Computed properties of Rh4NiPt3Ge4 (P-43m)

Rh4NiPt3Ge4 was modelled from RhPtGe (F-43m) by replacing 25% of the Pt by Ni in an ordered pattern.

How was it computed?
The DFT code relaxed the cell in r2SCAN, with the DFT code's soft PAW datasets, plane waves to 500 eV, Gaussian smearing of 0.1 eV. A copy was also relaxed with the hybrid HSE06 and the machine-learned potential PET-OMat-S.

Computing times, on virtual CPUs of a shared AMD EPYC server
Method | k-points | One run
r2SCAN | 6×6×6 | 63 s on 1 CPU
HSE06 | 6×6×6 | 69 s on 8 CPUs
PET-OMat-S | n/a | under 1 s on 1 CPU
One run is the wall time to compute the 12-atom cell from scratch, at fixed geometry with those k-points, plus any analysis of its bands, orbitals and charges, which differs between methods.

r2SCAN: This metal's shear constants change too much with the k-mesh or smearing to give. The properties listed below are for a state with no moment on Ni. HSE06 tends to make a metal's bands too wide and its moments too large, so a GGA is often nearer to measurement. The density of states is a broadened average over interpolated bands, and can be 20% or more from the value at the Fermi level itself.

What does the calculation predict?
Formation energy (eV/atom): r2SCAN gives −0.454, HSE06 gives −0.593, PET-OMat-S gives −0.421
Volume per atom (Å³): r2SCAN gives 15.52, HSE06 gives 15.36, PET-OMat-S gives 15.94
Bulk modulus (GPa): r2SCAN gives 198, HSE06 gives 203, PET-OMat-S gives 179
Density of states within 0.4 eV of E_F (states/eV per atom): r2SCAN gives 0.39, HSE06 gives 0.32

It has no band gap in r2SCAN. It has none in HSE06 either.

What is known of its stability?
At 0 K, PBEsol in a DFT program finds no imaginary vibration at the zone centre. Its r2SCAN energy of mixing from RhPtGe and RhNiGe in the F-43m structure is +9 meV/atom.

Where are the atoms?
The crystal is cubic (P-43m). Its primitive cell in POSCAR format:
Rh4NiPt3Ge4
1.0
0 -5.7105 0
0 0 5.7105
-5.7105 0 0
Ge Rh Ni Pt
4 4 1 3
Direct
0.2552 0.7448 0.2552
0.2552 0.2552 0.7448
0.7448 0.7448 0.7448
0.7448 0.2552 0.2552
0 0 0
0 0.5 0.5
0.5 0 0.5
0.5 0.5 0
0.5 0.5 0.5
0.5 0 0
0 0.5 0
0 0 0.5